Crystal record: Y5PdIn4 (P4/mmm)

The starting structure is a calculated one from the Alexandria database (agm006113868).

Structure relaxed by r2SCAN in our DFT code. Also run on that structure: the hybrid HSE06 (our DFT code). Relaxed separately: PBEsol (our DFT code) and the machine-learned potential PET-OMAD-S.

Computing times, on virtual CPUs of a shared AMD EPYC server
Method | k-points | One run
r2SCAN (our DFT code) | 10×10×2 | 52 s on 2 CPUs
r2SCAN (VASP) | 10×10×2 | not given
PBEsol (our DFT code) | 10×10×2 | 43 s on 1 CPU
HSE06 (our DFT code) | 10×10×2 | 56 s on 8 CPUs
HISS (our DFT code) | 10×10×2 | 58 s on 8 CPUs
PET-OMAD-S | n/a | under 1 s on 1 CPU
One run is the wall time to compute the 10-atom cell from scratch, at fixed geometry with those k-points, plus any analysis of its bands, orbitals and charges, which differs between methods.

HSE06 tends to make a metal's bands too wide and its moments too large, so a GGA is often nearer to measurement. The density of states is a broadened average over interpolated bands, and can be 20% or more from the value at the Fermi level itself.

Property | Method and value
Formation energy (eV/atom) | r2SCAN gives −0.684, PBEsol gives −0.620, PET-OMAD-S gives −0.625
Volume per atom (Å³) | r2SCAN gives 25.50, PBEsol gives 24.57, PET-OMAD-S gives 24.50
Bulk modulus (GPa) | PBEsol gives 69, PET-OMAD-S gives 63
Density of states at E_F (states/eV per atom) | r2SCAN gives 0.52, HSE06 gives 0.43, PBEsol gives 0.59
Highest phonon at Γ (cm⁻¹) | PBEsol gives 170, PET-OMAD-S gives 162

It has no band gap in r2SCAN. It has none in HSE06 or HISS either.

At 0 K, PBEsol finds no imaginary vibration at the zone centre, though PET-OMAD-S finds it unstable, with imaginary vibration in a supercell of 40 atoms (down to 32i cm⁻¹).

The crystal is tetragonal, P4/mmm (No. 123), with a = 3.545 Å, c = 20.292 Å. Its sites are Y 1a (0, 0, 0), 2g (0, 0, 0.2083), 2g (0, 0, 0.4163); Pd 1d (1/2, 1/2, 1/2); In 2h (1/2, 1/2, 0.1038), 2h (1/2, 1/2, 0.3112).